Tetragonal SmY2O4Cl from first principles

SmY2O4Cl was built from DyY2O4Cl (P4/mmm; itself made from DyBi2O4Cl by substitution) by replacing Dy by Sm.

How was it computed?
The geometry is from PBE (VASP, 520 eV cutoff) under symmetry constraints. Values from the machine-learned potential SevenNet-0 follow a separate relaxation.

Computing times, on virtual CPUs of a shared server
Method | k-points | One run
PBE (VASP) | 10×10×5 | 5.2 min on 16 CPUs
SevenNet-0 | n/a | under 1 s on 1 CPU
One run is the wall time to compute the 8-atom cell from scratch, at fixed geometry with those k-points, plus any analysis of its bands, orbitals and charges, which differs between methods.

A machine-learned potential finds that this structure, once disturbed, distorts and gains at least 66 meV per atom. The density of states is a broadened average over interpolated bands, and can be 20% or more from the value at the Fermi level itself. PBE often misses the gap of magnetic compounds like this one. PBE: Without U the 4f levels lie too near the Fermi level. The spins were started parallel, and another order may lie lower.

Where are the atoms?
The crystal is tetragonal (P4/mmm). Its primitive cell in fractional coordinates:
a, b, c = 3.939, 3.939, 9.094 Å; α, β, γ = 90°, 90°, 90°
O 0 0.5 0.1592
O 0.5 0 0.1592
O 0.5 0 0.8408
O 0 0.5 0.8408
Cl 0 0 0.5
Y 0.5 0.5 0.742
Y 0.5 0.5 0.258
Sm 0 0 0

What does the calculation predict?
Formation energy (eV/atom): PBE gives −3.127, SevenNet-0 gives −3.253
Spin moment per atom (μB): PBE gives 0.62
Volume per atom (Å³): PBE gives 17.64, SevenNet-0 gives 17.64
Density of states at E_F (states/eV per atom): PBE gives 0.60

It has no band gap in PBE, and the states at the Fermi level are mainly Sm f.

What is known of its stability?
At 0 K, SevenNet-0 finds it unstable against strain.